Relaxed structures: Nb2CSb

Films of Nb2CSb with (11-20) faces were cut to different thicknesses. Each has the bulk's composition, and bare surfaces. Indices refer to the conventional cell of the ordered crystal (R-3m). The in-plane lattice was held at the bulk's, and all atoms relaxed.

The (11-20) surface of Nb2CSb (R-3m), 6.5 Å film, relaxed in r2SCAN:
16
Lattice="6.9498 -0.0837 0 -1.547 5.5916 0 0 0 17.8925" pbc="T T F"
Sb 3.475 -0.042 6.215
Nb 0.681 1.258 6.571
C -0.774 2.796 6.607
Nb 4.722 4.25 6.571
Sb 2.701 2.754 7.88
C 0 0 8.157
Nb 5.304 1.445 8.196
Nb 0.099 4.063 8.196
Nb 0.872 1.267 9.696
C -0.774 2.796 9.735
Nb 4.531 4.24 9.696
Sb 3.475 -0.042 10.012
C 0 0 11.286
Nb 5.496 1.454 11.321
Nb -0.093 4.054 11.321
Sb 2.701 2.754 11.678

The (11-20) surface of Nb2CSb (R-3m), 6.5 Å film, relaxed in PBEsol:
16
Lattice="7.0528 -0.0043 0 -1.5078 5.4498 0 0 0 17.8925" pbc="T T F"
Sb 3.526 -0.002 6.287
Nb 0.734 1.237 6.633
C -0.754 2.725 6.639
Nb 4.811 4.209 6.633
Sb 2.773 2.723 7.949
C 0 0 8.178
Nb 5.394 1.494 8.201
Nb 0.151 3.952 8.201
Nb 0.905 1.227 9.692
C -0.754 2.725 9.715
Nb 4.64 4.219 9.692
Sb 3.526 -0.002 9.944
C 0 0 11.253
Nb 5.565 1.484 11.26
Nb -0.02 3.962 11.26
Sb 2.773 2.723 11.606

The (11-20) surface of Nb2CSb (R-3m), 8.2 Å film, relaxed in r2SCAN:
20
Lattice="6.9498 -0.0837 0 -1.547 5.5916 0 0 0 19.5234" pbc="T T F"
Sb 3.475 -0.042 6.223
C -0.774 2.796 6.495
Nb 0.686 1.279 6.557
Nb 4.717 4.229 6.557
Sb 2.701 2.754 8.008
C 0 0 8.146
Nb 5.333 1.473 8.106
Nb 0.07 4.035 8.106
Sb 3.475 -0.042 9.762
Nb 0.781 1.241 9.762
C -0.774 2.796 9.762
Nb 4.622 4.266 9.762
C 0 0 11.377
Nb 5.333 1.473 11.418
Nb 0.07 4.035 11.418
Sb 2.701 2.754 11.516
Nb 0.686 1.279 12.966
C -0.774 2.796 13.029
Nb 4.717 4.229 12.966
Sb 3.475 -0.042 13.301

The (11-20) surface of Nb2CSb (R-3m), 8.2 Å film, relaxed in PBEsol:
20
Lattice="7.0528 -0.0043 0 -1.5078 5.4498 0 0 0 19.5234" pbc="T T F"
Sb 3.526 -0.002 6.326
Nb 0.716 1.24 6.615
C -0.754 2.725 6.57
Nb 4.829 4.205 6.615
Sb 2.773 2.723 7.988
C 0 0 8.181
Nb 5.414 1.51 8.168
Nb 0.131 3.936 8.168
Sb 3.526 -0.002 9.762
Nb 0.819 1.218 9.762
C -0.754 2.725 9.762
Nb 4.726 4.227 9.762
C 0 0 11.342
Nb 5.414 1.51 11.356
Nb 0.131 3.936 11.356
Sb 2.773 2.723 11.535
Nb 0.716 1.24 12.908
Nb 4.829 4.205 12.908
C -0.754 2.725 12.953
Sb 3.526 -0.002 13.197

The (11-20) surface of Nb2CSb (R-3m), 9.8 Å film, relaxed in r2SCAN:
24
Lattice="6.9498 -0.0837 0 -1.547 5.5916 0 0 0 21.1542" pbc="T T F"
Sb 3.475 -0.042 6.198
Nb 0.692 1.281 6.547
C -0.774 2.796 6.485
Nb 4.711 4.227 6.547
Sb 2.701 2.754 7.982
C 0 0 8.127
Nb 5.341 1.468 8.088
Nb 0.062 4.04 8.088
Nb 0.793 1.242 9.712
Nb 4.609 4.266 9.712
Sb 3.475 -0.042 9.767
C -0.774 2.796 9.779
C 0 0 11.375
Nb 5.383 1.47 11.442
Sb 2.701 2.754 11.387
Nb 0.02 4.038 11.442
C -0.774 2.796 13.027
Nb 0.836 1.244 13.067
Nb 4.567 4.264 13.067
Sb 3.475 -0.042 13.172
Nb 5.484 1.431 14.607
Nb -0.081 4.077 14.607
C 0 0 14.669
Sb 2.701 2.754 14.956

The (11-20) surface of Nb2CSb (R-3m), 9.8 Å film, relaxed in PBEsol:
24
Lattice="7.0528 -0.0043 0 -1.5078 5.4498 0 0 0 21.1542" pbc="T T F"
Sb 3.526 -0.002 6.311
Nb 0.734 1.243 6.628
C -0.754 2.725 6.573
Nb 4.811 4.202 6.628
Sb 2.773 2.723 8.03
Nb 5.427 1.503 8.149
Nb 0.118 3.942 8.149
C 0 0 8.181
Nb 0.826 1.223 9.74
Nb 4.719 4.222 9.74
Sb 3.526 -0.002 9.781
C -0.754 2.725 9.782
C 0 0 11.372
Nb 5.473 1.497 11.415
Sb 2.773 2.723 11.373
Nb 0.072 3.948 11.415
Nb 0.871 1.217 13.005
C -0.754 2.725 12.973
Nb 4.674 4.228 13.005
Sb 3.526 -0.002 13.124
Nb 5.565 1.477 14.526
Nb -0.02 3.968 14.526
C 0 0 14.581
Sb 2.773 2.723 14.844

The (11-20) surface of Nb2CSb (R-3m), 11.4 Å film, relaxed in r2SCAN:
28
Lattice="6.9498 -0.0837 0 -1.547 5.5916 0 0 0 22.7851" pbc="T T F"
Sb 3.475 -0.042 6.185
Nb 0.694 1.267 6.521
C -0.774 2.796 6.487
Nb 4.709 4.24 6.521
Sb 2.701 2.754 7.976
C 0 0 8.104
Nb 5.332 1.461 8.072
Nb 0.07 4.046 8.072
Nb 0.777 1.236 9.699
C -0.774 2.796 9.742
Nb 4.626 4.271 9.699
Sb 3.475 -0.042 9.751
C 0 0 11.393
Nb 5.377 1.476 11.393
Sb 2.701 2.754 11.393
Nb 0.025 4.031 11.393
Sb 3.475 -0.042 13.034
C -0.774 2.796 13.043
Nb 0.777 1.236 13.086
Nb 4.626 4.271 13.086
C 0 0 14.681
Nb 5.332 1.461 14.713
Nb 0.07 4.046 14.713
Sb 2.701 2.754 14.809
Nb 0.694 1.267 16.264
C -0.774 2.796 16.298
Nb 4.709 4.24 16.264
Sb 3.475 -0.042 16.6

The (11-20) surface of Nb2CSb (R-3m), 11.4 Å film, relaxed in PBEsol:
28
Lattice="7.0528 -0.0043 0 -1.5078 5.4498 0 0 0 22.7851" pbc="T T F"
Sb 3.526 -0.002 6.304
Nb 0.727 1.231 6.614
C -0.754 2.725 6.594
Nb 4.818 4.215 6.614
Sb 2.773 2.723 8.006
C 0 0 8.177
Nb 5.418 1.497 8.158
Nb 0.127 3.949 8.158
Nb 0.813 1.218 9.74
Nb 4.732 4.227 9.74
Sb 3.526 -0.002 9.776
C -0.754 2.725 9.776
C 0 0 11.393
Nb 5.46 1.499 11.393
Sb 2.773 2.723 11.393
Nb 0.085 3.946 11.393
Sb 3.526 -0.002 13.009
Nb 0.813 1.218 13.045
C -0.754 2.725 13.009
Nb 4.732 4.227 13.045
C 0 0 14.608
Nb 5.418 1.497 14.627
Nb 0.127 3.949 14.627
Sb 2.773 2.723 14.779
Nb 0.727 1.231 16.171
C -0.754 2.725 16.191
Nb 4.818 4.215 16.171
Sb 3.526 -0.002 16.481
